Relaxed structures: Lu4PdGe8

In Lu4PdGe8 at 5 GPa, every Lu atom was replaced by Y or La. Each began in the structure of Lu4PdGe8, and the atoms and the lattice relaxed at 5 GPa within its symmetry.

Y4PdGe8 (Pmm2), at 5 GPa, relaxed in PBEsol (GPAW):
{"group": "Pmm2", "cell": {"a": 3.901, "b": 3.987, "c": 15.907}, "sites": [["Ge", "1a", 0, 0, 0.471], ["Ge", "1a", 0, 0, 0.7509], ["Ge", "1b", 0, 0.5, 0.2287], ["Ge", "1b", 0, 0.5, 0.9351], ["Ge", "1c", 0.5, 0, 0.2262], ["Ge", "1c", 0.5, 0, 0.5716], ["Ge", "1d", 0.5, 0.5, 0.0401], ["Ge", "1d", 0.5, 0.5, 0.7549], ["Pd", "1a", 0, 0, 0.3208], ["Y", "1a", 0, 0, 0.0925], ["Y", "1b", 0, 0.5, 0.6118], ["Y", "1c", 0.5, 0, 0.8931], ["Y", "1d", 0.5, 0.5, 0.4032]]}
